Tetragonal La4BiSbO4 from first principles

La4BiSbO4 was derived from La2BiO2 (I4/mmm) by making a 1 + 1 superlattice of Bi and Sb (001) planes (on the ordered crystal's own axes).

VASP relaxed the cell in r2SCAN, with PBE PAW potentials (O, Sb, La, Bi_d), a 520 eV cutoff, Gaussian smearing of 0.1 eV. A copy was also relaxed with PBEsol (VASP) and the machine-learned potential MACE-MPA-0.

Computing times, on virtual CPUs of a shared server
Method | k-points | One run
r2SCAN (VASP) | 8×8×3 | 1.7 min on 8 CPUs
PBEsol (VASP) | 8×8×3 | 2.5 min on 4 CPUs
MS2 (VASP) | 8×8×3 | 30 min on 2 CPUs
MACE-MPA-0 | n/a | under 1 s on 1 CPU
One run is the wall time to compute the 10-atom cell from scratch, at fixed geometry with those k-points, plus any analysis of its bands, orbitals and charges, which differs between methods.

The density of states is a broadened average over interpolated bands, and can be 20% or more from the value at the Fermi level itself. The orbitals' densities at the program's own Fermi level add up to more than the r2SCAN density of states. Two such values in three are over 10% too low, and some by half.

Method | Formation energy (eV/atom) | Volume per atom (Å³) | Bulk modulus (GPa) | Density of states within 0.4 eV of E_F (states/eV per atom)
r2SCAN | −2.989 | 23.35 | n/a | 0.17
PBEsol | −2.763 | 22.56 | n/a | 0.18
MACE-MPA-0 | −2.828 | 23.22 | 70 | n/a

It has no band gap in r2SCAN, and the states at the Fermi level are mainly Sb p and Bi p. r2SCAN in the program GPAW has no result, as it didn't converge within the allowed steps. PBE in the program GPAW has no result, as it didn't converge within the allowed steps.

At 0 K, MACE-MPA-0 finds no imaginary vibration in a supercell of 40 atoms.

data_La4BiSbO4
_symmetry_space_group_name_H-M 'P4/mmm'
_symmetry_Int_Tables_number 123
_cell_length_a 4.062
_cell_length_b 4.062
_cell_length_c 14.152
_cell_angle_alpha 90
_cell_angle_beta 90
_cell_angle_gamma 90
loop_
_atom_site_label
_atom_site_fract_x
_atom_site_fract_y
_atom_site_fract_z
O1 0 0.5 0.2455
La1 0.5 0.5 0.1573
La2 0 0 0.3296
Sb1 0 0 0
Bi1 0.5 0.5 0.5